Relaxed structures: HfSnGe2O8

One point defect at a time was put into HfSnGe2O8: Ge vacancy (site 1 of 2); Hf-on-Ge antisite (site 1 of 2); H interstitial. The perfect cell has 24 atoms. Its lattice was held, and the atoms relaxed.

HfSnGe2O8 (C2), relaxed in r2SCAN (VASP):
{"group": "C2", "cell": {"a": 6.834, "b": 10.614, "c": 4.833, "beta": 135.0}, "sites": [["Ge", "2a", 0, 0.9998, 0], ["Ge", "2b", 0, 0.2501, 0.5], ["Hf", "2b", 0, 0.75, 0.5], ["O", "4c", 0.1761, 0.9185, 0.4467], ["O", "4c", 0.1797, 0.3308, 0.946], ["O", "4c", 0.2294, 0.5815, 0.9053], ["O", "4c", 0.2337, 0.6693, 0.4132], ["Sn", "2a", 0, 0.5001, 0]]}

HfSnGe2O8 (started in C2), relaxed in PBEsol (VASP) (doubtful: it relaxed to a cell whose proportions differ from the given one's by over 8%):
{"group": "I-4", "cell": {"a": 4.834, "c": 10.586}, "sites": [["Ge", "2a", 0, 0, 0], ["Ge", "2d", 0, 0.5, 0.75], ["Hf", "2c", 0, 0.5, 0.25], ["O", "8g", 0.1761, 0.2704, 0.083], ["O", "8g", 0.1812, 0.7659, 0.6684], ["Sn", "2b", 0, 0, 0.5]]}

A neutral Ge vacancy (site 1 of 2) in HfSnGe2O8 (C2), 24-atom cell, spin-polarized, relaxed in r2SCAN (VASP):
23
Lattice="-2.4163 2.4163 5.3069 2.4163 -2.4163 5.3069 4.8326 4.8326 0" pbc="T T T"
Sn 2.416 2.416 0.171
O 1.355 1.494 1.796
O 3.478 3.339 1.796
Ge 0.027 2.289 2.641
Ge 4.805 2.543 2.641
O -0.889 1.061 3.507
O 4.01 1.24 3.517
O 0.823 3.592 3.517
O 5.721 3.771 3.507
O 1.63 1.081 4.415
O 3.202 3.752 4.415
Sn 0 0 5.167
Ge 2.416 2.416 5.27
O 3.713 1.631 6.193
O 1.119 3.201 6.193
O -1.026 1.418 6.258
O 5.859 3.415 6.258
O 1.203 0.777 7.098
O 3.629 4.056 7.098
Hf 0.101 2.369 7.964
Hf 4.731 2.464 7.964
O 1.04 1.364 9.684
O 3.793 3.469 9.684

A neutral Ge vacancy (site 1 of 2) in HfSnGe2O8 (C2), 24-atom cell, spin-polarized, relaxed in PBEsol (VASP) (doubtful: it relaxed to a cell whose proportions differ from the given one's by over 8%):
23
Lattice="-2.4168 2.4168 5.293 2.4168 -2.4168 5.293 4.8335 4.8335 0" pbc="T T T"
Sn 2.417 2.417 0.187
O 1.356 1.45 1.77
O 3.477 3.384 1.77
Ge 0.013 2.228 2.608
Ge 4.821 2.606 2.608
O -0.908 1.065 3.549
O 3.954 1.337 3.492
O 0.879 3.496 3.492
O 5.742 3.769 3.549
O 1.645 1.056 4.393
O 3.188 3.778 4.393
Sn 0 0 5.182
Ge 2.417 2.417 5.232
O 3.718 1.651 6.18
O 1.116 3.183 6.18
O -1.021 1.355 6.347
O 5.854 3.479 6.347
O 1.257 0.803 7.054
O 3.577 4.03 7.054
Hf 0.115 2.348 7.957
Hf 4.719 2.485 7.957
O 1.141 1.405 9.572
O 3.692 3.429 9.572

A neutral Hf-on-Ge antisite (site 1 of 2) in HfSnGe2O8 (C2), 24-atom cell, relaxed in r2SCAN (VASP):
24
Lattice="-2.4163 2.4163 5.3069 2.4163 -2.4163 5.3069 4.8326 4.8326 0" pbc="T T T"
Sn 2.416 2.416 0.17
O 1.146 1.39 1.704
O 3.686 3.442 1.704
Ge 0 2.362 2.665
Ge 4.833 2.471 2.665
O 3.708 1.421 3.48
O 1.125 3.412 3.48
O -1.032 1.271 3.61
O 5.865 3.561 3.61
O 1.503 1.013 4.439
O 3.329 3.82 4.439
Ge 2.416 2.416 5.11
Sn 0 0 5.389
O 3.69 1.583 6.141
O 1.142 3.249 6.141
O -0.994 1.495 6.26
O 5.827 3.338 6.26
O 1.227 0.907 7.138
O 3.606 3.926 7.138
Hf 0.076 2.39 7.96
Hf 4.757 2.443 7.96
O 1.045 1.466 9.673
O 3.788 3.366 9.673
Hf 0 0 10.559

A neutral Hf-on-Ge antisite (site 1 of 2) in HfSnGe2O8 (C2), 24-atom cell, relaxed in PBEsol (VASP) (doubtful: it relaxed to a cell whose proportions differ from the given one's by over 8%):
24
Lattice="-2.4168 2.4168 5.293 2.4168 -2.4168 5.293 4.8335 4.8335 0" pbc="T T T"
Sn 2.417 2.417 0.165
O 1.134 1.375 1.689
O 3.7 3.459 1.689
Ge -0.002 2.362 2.659
Ge 4.835 2.471 2.659
O 3.694 1.432 3.485
O 1.139 3.401 3.485
O -1.046 1.28 3.612
O 5.88 3.554 3.612
O 1.503 1.003 4.412
O 3.331 3.831 4.412
Ge 2.417 2.417 5.085
Sn 0 0 5.378
O 3.691 1.582 6.14
O 1.142 3.251 6.14
O -0.993 1.495 6.256
O 5.827 3.339 6.256
O 1.233 0.916 7.108
O 3.601 3.918 7.108
Hf 0.073 2.39 7.939
Hf 4.76 2.444 7.939
O 1.049 1.461 9.635
O 3.784 3.372 9.635
Hf 0 0 10.534

A neutral H interstitial in HfSnGe2O8 (C2), 24-atom cell, relaxed in r2SCAN (VASP):
25
Lattice="-2.4163 2.4163 5.3069 2.4163 -2.4163 5.3069 4.8326 4.8326 0" pbc="T T T"
Sn 2.327 2.382 0.1
O 1.198 1.587 1.791
O 3.373 3.192 1.817
Hf 2.233 -0.02 2.627
O 4.011 1.028 3.324
O -1.001 1.219 3.548
O 5.678 3.592 3.562
O 1.566 1.154 4.3
O 3.149 3.659 4.337
Ge 2.334 2.407 5.265
Ge 7.136 2.415 5.273
Sn 4.76 4.811 5.33
O 3.661 1.575 6.098
O 0.964 3.184 6.096
O -1.39 1.538 6.34
O 5.927 3.216 6.278
O 1.049 0.92 7.103
O 3.585 3.872 7.072
Ge 2.401 4.923 7.81
Ge 2.31 0.014 7.941
Hf 4.804 2.418 7.967
H 2.23 2.704 8.376
O 3.113 1.4 8.722
O 0.766 1.33 9.774
O 3.888 3.471 9.781

A neutral H interstitial in HfSnGe2O8 (C2), 24-atom cell, relaxed in PBEsol (VASP) (doubtful: it relaxed to a cell whose proportions differ from the given one's by over 8%):
25
Lattice="-2.4168 2.4168 5.293 2.4168 -2.4168 5.293 4.8335 4.8335 0" pbc="T T T"
Sn 2.325 2.388 0.093
O 1.199 1.579 1.782
O 3.373 3.201 1.808
Hf 2.239 -0.019 2.622
O 4.011 1.017 3.322
O -1.012 1.228 3.555
O 5.688 3.586 3.565
O 1.557 1.164 4.283
O 3.151 3.656 4.315
Ge 2.334 2.412 5.264
Ge 7.14 2.416 5.253
Sn 4.76 4.817 5.313
O 3.667 1.579 6.099
O 0.953 3.186 6.092
O -1.387 1.534 6.329
O 5.936 3.226 6.275
O 3.576 3.865 7.039
O 1.055 0.929 7.069
Ge 2.397 4.92 7.796
Ge 2.31 0.01 7.916
Hf 4.805 2.421 7.943
H 2.248 2.667 8.361
O 3.106 1.415 8.695
O 0.761 1.338 9.732
O 3.893 3.467 9.742
